Monoclinic Ag5Se2Cl from first principles

The starting structure is a calculated one from the Alexandria database (agm005866932).

Method
The geometry is from HSE06 (VASP, 450 eV cutoff) under symmetry constraints. Values from r2SCAN (VASP) and the machine-learned potential PET-OMat-S follow a separate relaxation.

Computing times, on virtual CPUs of a shared Intel Xeon server
Method | k-points | One run
HSE06 (VASP) | 3×3×2 | 8.8 min on 2 CPUs
r2SCAN (VASP) | 6×6×4 | 4.9 min on 1 CPU
mBJ (VASP) | 6×6×4 | 3.8 min on 2 CPUs
MVS (VASP) | 6×6×4 | 4.9 min on 1 CPU
r2SCAN0 (VASP) | 3×3×2 | 3.6 min on 4 CPUs
PET-OMat-S | n/a | under 1 s on 1 CPU
One run is the wall time to compute the 8-atom cell from scratch, at fixed geometry with those k-points, plus any analysis of its bands, orbitals and charges, which differs between methods. Semilocal runs correct the energies, forces and stresses of HSE06 (VASP) for a coarse k-mesh, and a single run's time leaves them out.

A machine-learned potential finds that this structure, once disturbed, distorts and gains at least 9 meV per atom. The HSE06 k-mesh is coarse, which can put its gap about 0.05 eV off.

Structure
The crystal is monoclinic (C2/m). Its primitive cell in fractional coordinates:
a, b, c = 5.017, 5.017, 8.033 Å; α, β, γ = 107.94°, 107.94°, 91.01°
Cl 0.5 0.5 0
Se 0.1826 0.1826 0.3538
Se 0.8174 0.8174 0.6462
Ag 0 0 0
Ag 0.936 0.368 0.7382
Ag 0.064 0.632 0.2618
Ag 0.632 0.064 0.2618
Ag 0.368 0.936 0.7382

Properties
Property | HSE06 | r2SCAN | PET-OMat-S
Band gap (eV) | 1.79 | 1.08 | n/a
Formation energy (eV/atom) | −0.251 | −0.220 | −0.180
Volume per atom (Å³) | 22.70 | 21.53 | 22.08
Harmonic-mean electron mass (m_e) | 0.243 | 0.244 | n/a
Harmonic-mean hole mass (m_e) | 0.82 | 0.76 | n/a

In HSE06 the gap is indirect; the valence edge is mainly Ag d and Se p; the conduction edge is mainly Ag s, Ag d and Se s. r2SCAN0 typically makes a semiconductor's gap 0.7 eV too wide. The hybrid r2SCAN0 in the program VASP disagrees on the band gap, giving 2.69 eV. PBEsol in the program VASP disagrees on the band gap, giving 0.63 eV.

Stability
At 0 K, PBEsol in the program VASP finds it unstable, with imaginary vibration at the zone centre (down to 33i cm⁻¹).